Relaxed structures: W4S5Se3

In W4S5Se3, one W atom in 12 (site 4 of 4) was replaced by V, Nb or Ta. All runs used one cell of 36 atoms, in which the atoms and the lattice relaxed.

W4S5Se3 (P3m1), relaxed in PBE+D3(BJ) (GPAW):
{"group": "P3m1", "cell": {"a": 3.198, "c": 24.746}, "sites": [["S", "1b", "1/3", "2/3", 0.1896], ["S", "1b", "1/3", "2/3", 0.6939], ["S", "1c", "2/3", "1/3", 0.3069], ["S", "1c", "2/3", "1/3", 0.8114], ["S", "1c", "2/3", "1/3", 0.9375], ["Se", "1b", "1/3", "2/3", 0.0574], ["Se", "1b", "1/3", "2/3", 0.5617], ["Se", "1c", "2/3", "1/3", 0.4392], ["W", "1b", "1/3", "2/3", 0.3695], ["W", "1b", "1/3", "2/3", 0.8744], ["W", "1c", "2/3", "1/3", 0.1271], ["W", "1c", "2/3", "1/3", 0.6314]]}

V substituting for W (site 4 of 4) in W4S5Se3 (P3m1), 1 in 12, spin-polarized, relaxed in PBE+D3(BJ) (GPAW):
{"group": "P31m", "cell": {"a": 5.543, "c": 24.576}, "sites": [["S", "1a", 0, 0, 0.3048], ["S", "1a", 0, 0, 0.8121], ["S", "1a", 0, 0, 0.9388], ["S", "2b", "1/3", "2/3", 0.3047], ["S", "2b", "1/3", "2/3", 0.812], ["S", "2b", "1/3", "2/3", 0.9389], ["S", "3c", 0, "2/3", 0.6942], ["S", "3c", 0, 0.6734, 0.1893], ["Se", "1a", 0, 0, 0.4377], ["Se", "2b", "1/3", "2/3", 0.4378], ["Se", "3c", 0, 0.6667, 0.5611], ["Se", "3c", 0, 0.673, 0.0594], ["V", "1a", 0, 0, 0.1282], ["W", "1a", 0, 0, 0.6313], ["W", "2b", "1/3", "2/3", 0.1285], ["W", "2b", "1/3", "2/3", 0.6313], ["W", "3c", 0, 0.6666, 0.8754], ["W", "3c", 0, 0.6666, 0.3676]]}

Nb substituting for W (site 4 of 4) in W4S5Se3 (P3m1), 1 in 12, spin-polarized, relaxed in PBE+D3(BJ) (GPAW):
{"group": "P31m", "cell": {"a": 5.564, "c": 24.603}, "sites": [["Nb", "1a", 0, 0, 0.1284], ["S", "1a", 0, 0, 0.3056], ["S", "1a", 0, 0, 0.8117], ["S", "1a", 0, 0, 0.938], ["S", "2b", "1/3", "2/3", 0.3056], ["S", "2b", "1/3", "2/3", 0.8117], ["S", "2b", "1/3", "2/3", 0.938], ["S", "3c", 0, 0.6602, 0.1909], ["S", "3c", 0, "2/3", 0.6939], ["Se", "1a", 0, 0, 0.4382], ["Se", "2b", "1/3", "2/3", 0.4382], ["Se", "3c", 0, 0.6625, 0.0578], ["Se", "3c", 0, 0.6667, 0.5613], ["W", "1a", 0, 0, 0.6313], ["W", "2b", "1/3", "2/3", 0.1283], ["W", "2b", "1/3", "2/3", 0.6313], ["W", "3c", 0, 0.6666, 0.3682], ["W", "3c", 0, 0.6667, 0.8748]]}

Ta substituting for W (site 4 of 4) in W4S5Se3 (P3m1), 1 in 12, spin-polarized, relaxed in PBE+D3(BJ) (GPAW):
{"group": "P31m", "cell": {"a": 5.564, "c": 24.619}, "sites": [["S", "1a", 0, 0, 0.0621], ["S", "1a", 0, 0, 0.1884], ["S", "1a", 0, 0, 0.6941], ["S", "2b", "1/3", "2/3", 0.0622], ["S", "2b", "1/3", "2/3", 0.1884], ["S", "2b", "1/3", "2/3", 0.6942], ["S", "3c", 0, 0.6608, 0.8091], ["S", "3c", 0, 0.6667, 0.3061], ["Se", "1a", 0, 0, 0.5617], ["Se", "2b", "1/3", "2/3", 0.5617], ["Se", "3c", 0, 0.6625, 0.9423], ["Se", "3c", 0, 0.6667, 0.4386], ["Ta", "1a", 0, 0, 0.8716], ["W", "1a", 0, 0, 0.3687], ["W", "2b", "1/3", "2/3", 0.3687], ["W", "2b", "1/3", "2/3", 0.8719], ["W", "3c", 0, 0.6666, 0.6316], ["W", "3c", 0, 0.6667, 0.1253]]}
